Sr2CaAl (P4mm)

The starting structure is a calculated one from the Alexandria database (agm003168478).

We optimised the atoms and lattice with plane-wave PBEsol in our DFT code, keeping the symmetry. For comparison we relaxed it with the hybrid HSE06 (our DFT code).

Computing times, on virtual CPUs of a shared Intel Xeon server
Method | k-points | One run
PBEsol (our DFT code) | 10×10×4 | 64 s on 1 CPU
r2SCAN (our DFT code) | 10×10×4 | 2.1 min on 1 CPU
OFR2 (VASP) | 10×10×4 | not given
HSE06 (our DFT code) | 8×8×3 | 3.6 min on 2 CPUs
One run is the wall time to compute the 4-atom cell from scratch, at fixed geometry with those k-points, plus any analysis of its bands, orbitals and charges, which differs between methods.

The plasma energy is the unscreened one, from the bands' slopes on the Fermi surface, which was sampled on a fine grid of its own, and not on the k-mesh. It is not the plasmon's energy, which is shifted by transitions between bands. Among metals that have been measured, Drude fits to optical data mostly come within 10% of such values for simple and noble metals. They are up to about 40% lower for transition metals and their compounds, and lower still for strongly correlated ones. The mean over directions is a root mean square. The resistivity is only the part that phonons cause in a perfect, ordered crystal, by the Boltzmann equation with harmonic phonons and no thermal expansion. In tests, half of 74 compounds measured 1.1 to 2 times r2SCAN's value, or 1.2 to 2.1 times PBEsol's, in part from their defects. A quarter measured more, carbides often several times as much, and a few about a third less than was computed. The mean over directions is the inverse of the mean conductivity, and is near a polycrystal's value. HSE06 tends to make a metal's bands too wide and its moments too large, so a GGA is often nearer to measurement.

{"space_group": "P4mm (No. 99)", "abc_angstrom": [3.885, 3.885, 9.991], "angles": [90, 90, 90], "sites": [["Al", "1b", 0.5, 0.5, 0.8003], ["Ca", "1a", 0, 0, 0.6347], ["Sr", "1a", 0, 0, 0.0002], ["Sr", "1b", 0.5, 0.5, 0.3332]]}

Formation energy (eV/atom): PBEsol gives −0.058, HSE06 gives −0.052
Volume per atom (Å³): PBEsol gives 37.69, HSE06 gives 40.22
Resistivity from phonons at 300 K (mean over directions), in μΩ cm: PBEsol gives 46.8
Drude plasma energy (mean over directions), in eV: PBEsol gives 3.25

It has no band gap in PBEsol. It has none in HSE06 either. r2SCAN in our DFT code disagrees on the resistivity from phonons at 300 K (mean over directions), giving 33.4 μΩ cm.

At 0 K, PBEsol finds no imaginary vibration in a supercell of 72 atoms.